Relaxed structures: CdCo2F6

In CdCo2F6, one Co atom in 6 was replaced by Al or Ga. All runs used one cell of 27 atoms, in which the atoms and the lattice relaxed.

CdCo2F6 (P-31m), spin-polarized, relaxed in r2SCAN:
{"group": "P-31m", "cell": {"a": 5.299, "c": 4.706}, "sites": [["Cd", "1a", 0, 0, 0], ["Co", "2d", "1/3", "2/3", 0.5], ["F", "6k", 0, 0.3477, 0.2724]]}

CdCo2F6 (P-31m), spin-polarized, relaxed in r2SCAN+rVV10:
{"group": "P-31m", "cell": {"a": 5.291, "c": 4.653}, "sites": [["Cd", "1a", 0, 0, 0], ["Co", "2d", "1/3", "2/3", 0.5], ["F", "6k", 0, 0.3485, 0.2707]]}

Al substituting for Co in CdCo2F6 (P-31m), 1 in 6, spin-polarized, relaxed in r2SCAN:
{"group": "R32", "cell": {"a": 9.051, "c": 14.392}, "sites": [["Al", "3a", 0, 0, 0], ["Cd", "9e", 0, 0.6617, 0.5], ["Co", "6c", 0, 0, 0.3361], ["Co", "9d", 0, 0.3361, 0], ["F", "18f", 0.0916, 0.1918, 0.0708], ["F", "18f", 0.0986, 0.2175, 0.7441], ["F", "18f", 0.109, 0.2202, 0.4116]]}

Al substituting for Co in CdCo2F6 (P-31m), 1 in 6, spin-polarized, relaxed in PBEsol (doubtful: it relaxed to a cell whose proportions differ from the given one's by over 8%):
{"group": "R32", "cell": {"a": 8.78, "c": 15.107}, "sites": [["Al", "3a", 0, 0, 0], ["Cd", "9e", 0, 0.6565, 0.5], ["Co", "6c", 0, 0, 0.3337], ["Co", "9d", 0, 0.3466, 0], ["F", "18f", 0.0876, 0.2134, 0.7483], ["F", "18f", 0.0933, 0.1979, 0.0681], ["F", "18f", 0.1012, 0.8823, 0.4104]]}

Al substituting for Co in CdCo2F6 (P-31m), 1 in 6, spin-polarized, relaxed in r2SCAN+rVV10:
{"group": "R32", "cell": {"a": 9.037, "c": 14.233}, "sites": [["Al", "3a", 0, 0, 0], ["Cd", "9e", 0, 0.6624, 0.5], ["Co", "6c", 0, 0, 0.3359], ["Co", "9d", 0, 0.3356, 0], ["F", "18f", 0.0916, 0.1918, 0.0715], ["F", "18f", 0.0982, 0.2172, 0.7446], ["F", "18f", 0.1078, 0.2197, 0.4121]]}

Ga substituting for Co in CdCo2F6 (P-31m), 1 in 6, spin-polarized, relaxed in r2SCAN:
{"group": "R32", "cell": {"a": 9.106, "c": 14.384}, "sites": [["Cd", "9e", 0, 0.6615, 0.5], ["Co", "6c", 0, 0, 0.3361], ["Co", "9d", 0, 0.3393, 0], ["F", "18f", 0.0934, 0.2002, 0.0732], ["F", "18f", 0.0984, 0.217, 0.7437], ["F", "18f", 0.1094, 0.89, 0.4113], ["Ga", "3a", 0, 0, 0]]}

Ga substituting for Co in CdCo2F6 (P-31m), 1 in 6, spin-polarized, relaxed in PBEsol (doubtful: it relaxed to a cell whose proportions differ from the given one's by over 8%):
{"group": "R32", "cell": {"a": 8.833, "c": 15.108}, "sites": [["Cd", "9e", 0, 0.656, 0.5], ["Co", "6c", 0, 0, 0.334], ["Co", "9d", 0, 0.3497, 0], ["F", "18f", 0.0879, 0.213, 0.7476], ["F", "18f", 0.0946, 0.2066, 0.0704], ["F", "18f", 0.0999, 0.8814, 0.4104], ["Ga", "3a", 0, 0, 0]]}

Ga substituting for Co in CdCo2F6 (P-31m), 1 in 6, spin-polarized, relaxed in r2SCAN+rVV10:
{"group": "R32", "cell": {"a": 9.088, "c": 14.233}, "sites": [["Cd", "9e", 0, 0.6617, 0.5], ["Co", "6c", 0, 0, 0.336], ["Co", "9d", 0, 0.339, 0], ["F", "18f", 0.0932, 0.2003, 0.0738], ["F", "18f", 0.0977, 0.2164, 0.7444], ["F", "18f", 0.109, 0.2189, 0.4118], ["Ga", "3a", 0, 0, 0]]}
